Relaxed structures: In3Ga2P5

Films of In3Ga2P5 with (100) faces were cut to different thicknesses. Each has the bulk's composition, and bare surfaces. Indices refer to the conventional cell of the ordered crystal (I-4m2). The in-plane lattice was held at the bulk's, and all atoms relaxed.

In3Ga2P5 (I-4m2), relaxed in HSE06 (VASP):
{"group": "I-4m2", "cell": {"a": 4.038, "c": 28.776}, "sites": [["Ga", "4e", 0, 0, 0.2044], ["In", "2a", 0, 0, 0], ["In", "4e", 0, 0, 0.3941], ["P", "2d", 0, 0.5, 0.75], ["P", "4f", 0, 0.5, 0.1592], ["P", "4f", 0, 0.5, 0.553]]}

In3Ga2P5 (I-4m2), relaxed in PBEsol (VASP):
{"group": "I-4m2", "cell": {"a": 4.024, "c": 28.625}, "sites": [["Ga", "4e", 0, 0, 0.2955], ["In", "2b", 0, 0, 0.5], ["In", "4e", 0, 0, 0.1061], ["P", "2c", 0, 0.5, 0.25], ["P", "4f", 0, 0.5, 0.0531], ["P", "4f", 0, 0.5, 0.6595]]}

The (100) surface of In3Ga2P5 (I-4m2), 4.0 Å film, relaxed in HSE06 (VASP):
20
Lattice="4.035 0 0 0 28.7547 0 0 0 15.0121" pbc="T T F"
P 0 15.645 6.143
P 0 27.173 6.136
P 0 4.187 6.23
P 0 9.748 6.396
P 0 21.284 6.542
In 2.018 26.045 7.059
Ga 2.018 8.782 7.172
In 2.018 14.585 7.157
In 2.018 3.145 7.25
Ga 2.018 20.367 7.378
Ga 0 5.99 7.634
In 0 17.523 7.762
Ga 0 23.159 7.84
In 0 0.208 7.855
In 0 11.668 7.953
P 2.018 6.906 8.47
P 2.018 24.126 8.616
P 2.018 18.564 8.782
P 2.018 1.268 8.869
P 2.018 12.796 8.877

The (100) surface of In3Ga2P5 (I-4m2), 4.0 Å film, relaxed in PBEsol (VASP):
20
Lattice="4.0244 0 0 0 28.6251 0 0 0 15.0121" pbc="T T F"
P 0 15.568 6.124
P 0 27.034 6.138
P 0 4.178 6.241
P 0 9.684 6.363
P 0 21.198 6.511
In 2.012 25.925 7.102
Ga 2.012 8.741 7.177
In 2.012 14.523 7.17
In 2.012 3.143 7.282
Ga 2.012 20.288 7.362
Ga 0 5.976 7.651
In 0 17.455 7.73
In 0 0.211 7.842
Ga 0 23.054 7.835
In 0 11.612 7.911
P 2.012 6.885 8.501
P 2.012 23.997 8.649
P 2.012 18.49 8.771
P 2.012 1.255 8.888
P 2.012 12.721 8.875

The (100) surface of In3Ga2P5 (I-4m2), 4.0 Å film, relaxed in r2SCAN (VASP):
20
Lattice="4.0368 0 0 0 28.764 0 0 0 15.0121" pbc="T T F"
P 0 15.656 6.124
P 0 27.197 6.137
P 0 4.181 6.229
P 0 9.745 6.417
P 0 21.277 6.559
In 2.018 14.598 7.147
In 2.018 26.065 7.06
Ga 2.018 8.785 7.187
In 2.018 3.144 7.257
Ga 2.018 20.364 7.387
Ga 0 5.982 7.625
In 0 17.526 7.755
Ga 0 23.167 7.825
In 0 0.216 7.865
In 0 11.683 7.952
P 2.018 6.895 8.453
P 2.018 24.127 8.595
P 2.018 18.563 8.783
P 2.018 1.274 8.888
P 2.018 12.815 8.875

The (100) surface of In3Ga2P5 (I-4m2), 6.0 Å film, relaxed in HSE06 (VASP):
30
Lattice="4.035 0 0 0 28.7547 0 0 0 17.0242" pbc="T T F"
P 0 15.906 6.214
P 0 27.271 6.212
P 0 4.586 6.338
P 0 9.798 6.275
P 0 21.566 6.389
In 2.018 3.219 6.818
In 2.018 14.57 6.785
In 2.018 25.936 6.781
Ga 2.018 8.709 6.874
Ga 2.018 20.442 6.908
P 2.018 1.314 8.512
Ga 0 5.642 8.512
P 2.018 7 8.512
In 0 11.126 8.512
P 2.018 12.694 8.512
In 0 17.134 8.512
P 2.018 18.707 8.512
Ga 0 22.71 8.512
P 2.018 24.057 8.512
In 0 28.498 8.512
Ga 2.018 20.442 10.116
In 2.018 3.219 10.206
Ga 2.018 8.709 10.15
In 2.018 14.57 10.239
In 2.018 25.936 10.244
P 0 21.566 10.636
P 0 4.586 10.686
P 0 9.798 10.749
P 0 15.906 10.81
P 0 27.271 10.812

The (100) surface of In3Ga2P5 (I-4m2), 6.0 Å film, relaxed in PBEsol (VASP):
30
Lattice="4.0244 0 0 0 28.6251 0 0 0 17.0242" pbc="T T F"
P 0 15.849 6.204
P 0 27.154 6.204
P 0 4.589 6.333
P 0 9.761 6.265
P 0 21.476 6.382
In 2.012 3.215 6.836
In 2.012 14.511 6.803
In 2.012 25.816 6.8
Ga 2.012 8.677 6.888
Ga 2.012 20.354 6.923
P 2.012 1.295 8.512
Ga 0 5.606 8.512
P 2.012 6.962 8.512
In 0 11.054 8.512
P 2.012 12.623 8.512
In 0 17.038 8.512
P 2.012 18.613 8.512
Ga 0 22.581 8.512
P 2.012 23.925 8.512
In 0 28.346 8.512
Ga 2.012 8.677 10.136
Ga 2.012 20.354 10.101
In 2.012 3.215 10.188
In 2.012 14.511 10.222
In 2.012 25.816 10.225
P 0 21.476 10.642
P 0 4.589 10.691
P 0 9.761 10.759
P 0 15.849 10.82
P 0 27.154 10.82

The (100) surface of In3Ga2P5 (I-4m2), 6.0 Å film, relaxed in r2SCAN (VASP):
30
Lattice="4.0368 0 0 0 28.764 0 0 0 17.0242" pbc="T T F"
P 0 15.92 6.21
P 0 27.273 6.209
P 0 4.605 6.341
P 0 9.794 6.272
P 0 21.571 6.39
In 2.018 3.229 6.818
In 2.018 14.579 6.782
In 2.018 25.932 6.777
Ga 2.018 8.709 6.872
Ga 2.018 20.451 6.908
P 2.018 1.314 8.512
Ga 0 5.652 8.512
P 2.018 7.007 8.512
In 0 11.122 8.512
P 2.018 12.695 8.512
In 0 17.144 8.512
P 2.018 18.721 8.512
Ga 0 22.705 8.512
P 2.018 24.048 8.512
In 0 28.501 8.512
Ga 2.018 20.451 10.116
In 2.018 3.229 10.207
Ga 2.018 8.709 10.153
In 2.018 14.579 10.242
In 2.018 25.932 10.247
P 0 21.571 10.635
P 0 4.605 10.684
P 0 9.794 10.753
P 0 15.92 10.814
P 0 27.273 10.815

The (100) surface of In3Ga2P5 (I-4m2), 8.0 Å film, relaxed in HSE06 (VASP):
40
Lattice="4.035 0 0 0 28.7547 0 0 0 19.0364" pbc="T T F"
P 0 9.778 6.219
P 0 15.942 6.175
P 0 27.217 6.153
P 0 4.606 6.313
P 0 21.563 6.457
In 2.018 3.295 6.943
Ga 2.018 8.748 6.927
In 2.018 14.663 6.885
In 2.018 25.953 6.884
Ga 2.018 20.491 7.08
In 0 11.239 8.316
In 0 28.578 8.31
Ga 0 5.747 8.385
In 0 17.237 8.373
P 2.018 1.354 8.526
P 2.018 12.768 8.529
Ga 0 22.799 8.48
P 2.018 7.069 8.553
P 2.018 18.764 8.64
P 2.018 24.113 8.588
P 0 4.386 10.396
P 0 9.736 10.448
P 0 15.732 10.51
P 0 21.447 10.483
P 0 27.145 10.507
Ga 2.018 8.421 10.557
In 2.018 2.86 10.663
In 2.018 14.201 10.726
Ga 2.018 20.124 10.651
In 2.018 25.616 10.721
Ga 0 6.114 11.956
In 0 17.672 12.093
Ga 0 23.126 12.109
In 0 0.286 12.151
In 0 11.576 12.153
P 2.018 7.185 12.579
P 2.018 18.983 12.724
P 2.018 24.155 12.818
P 2.018 1.564 12.861
P 2.018 12.84 12.884

The (100) surface of In3Ga2P5 (I-4m2), 8.0 Å film, relaxed in PBEsol (VASP):
40
Lattice="4.0244 0 0 0 28.6251 0 0 0 19.0364" pbc="T T F"
P 0 9.735 6.2
P 0 15.893 6.175
P 0 27.089 6.157
P 0 4.592 6.305
P 0 21.485 6.469
Ga 2.012 8.716 6.933
In 2.012 14.617 6.913
In 2.012 25.833 6.924
In 2.012 3.283 6.967
Ga 2.012 20.417 7.11
In 0 11.176 8.304
In 0 28.432 8.32
Ga 0 5.715 8.378
In 0 17.159 8.384
P 2.012 1.336 8.536
P 2.012 7.028 8.542
P 2.012 12.702 8.527
Ga 0 22.684 8.505
P 2.012 23.988 8.615
P 2.012 18.683 8.656
P 0 4.371 10.381
P 0 9.675 10.421
Ga 2.012 8.372 10.531
P 0 15.648 10.501
P 0 21.341 10.494
P 0 27.014 10.51
In 2.012 2.847 10.653
In 2.012 14.119 10.716
Ga 2.012 20.028 10.658
In 2.012 25.489 10.732
Ga 0 6.105 11.927
In 0 0.305 12.123
In 0 11.521 12.112
In 0 17.596 12.07
Ga 0 23.028 12.103
P 2.012 7.172 12.567
P 2.012 18.904 12.732
P 2.012 24.048 12.837
P 2.012 1.58 12.862
P 2.012 12.777 12.88

The (100) surface of In3Ga2P5 (I-4m2), 8.0 Å film, relaxed in r2SCAN (VASP):
40
Lattice="4.0368 0 0 0 28.764 0 0 0 19.0364" pbc="T T F"
P 0 9.771 6.214
P 0 15.958 6.174
P 0 27.221 6.152
P 0 4.621 6.317
P 0 21.573 6.47
In 2.018 3.302 6.942
Ga 2.018 8.746 6.921
In 2.018 14.674 6.882
In 2.018 25.953 6.884
Ga 2.018 20.505 7.088
In 0 11.236 8.312
In 0 28.581 8.314
Ga 0 5.753 8.388
In 0 17.245 8.379
P 2.018 1.353 8.522
P 2.018 7.072 8.547
P 2.018 12.768 8.521
Ga 0 22.804 8.49
P 2.018 18.777 8.642
P 2.018 24.112 8.592
P 0 4.395 10.395
P 0 9.73 10.444
Ga 2.018 8.422 10.546
P 0 15.735 10.515
P 0 21.454 10.489
P 0 27.15 10.516
Ga 2.018 20.135 10.648
In 2.018 2.863 10.658
In 2.018 14.199 10.723
In 2.018 25.618 10.725
Ga 0 6.123 11.949
In 0 17.684 12.094
Ga 0 23.128 12.115
In 0 0.292 12.154
In 0 11.571 12.152
P 2.018 7.191 12.566
P 2.018 19.003 12.719
P 2.018 24.153 12.823
P 2.018 1.576 12.863
P 2.018 12.839 12.884
